Relaxed structures: TiVGe2

Shear strain was applied to TiVGe2 between [001] and [010]. The strain is the decrease of the right angle between them, in hundredths of a radian. Indices refer to the conventional cell of the ordered crystal (Pmm2). On the hexagonal axes of the simpler crystal in which Ti and V aren't told apart, [001] is of the type <10-10> and [010] is of the type <0001>. Only the atoms relaxed in the strained cells.

TiVGe2 (Pmm2), +0.75% shear strain between [001] and [010], relaxed in PBE (VASP):
{"group": "Pm", "cell": {"a": 4.132, "b": 2.941, "c": 5.069, "beta": 90.43}, "sites": [["Ge", "1a", 0.5003, 0, 0.3741], ["Ge", "1b", 0.4997, 0.5, 0.8577], ["Ti", "1a", 0.9999, 0, 0.0344], ["V", "1b", 0.0001, 0.5, 0.5309]]}

TiVGe2 (Pmm2), +1.5% shear strain between [001] and [010], relaxed in PBE (VASP):
{"group": "Pm", "cell": {"a": 4.133, "b": 2.941, "c": 5.069, "beta": 90.86}, "sites": [["Ge", "1a", 0.5007, 0, 0.3741], ["Ge", "1b", 0.4994, 0.5, 0.8578], ["Ti", "1a", 0.9997, 0, 0.0343], ["V", "1b", 0.0002, 0.5, 0.5308]]}

TiVGe2 (Pmm2), +2.25% shear strain between [001] and [010], relaxed in PBE (VASP):
{"group": "Pm", "cell": {"a": 4.133, "b": 2.941, "c": 5.07, "beta": 91.29}, "sites": [["Ge", "1a", 0.501, 0, 0.3742], ["Ge", "1b", 0.499, 0.5, 0.8579], ["Ti", "1a", 0.9996, 0, 0.0342], ["V", "1b", 0.0004, 0.5, 0.5306]]}
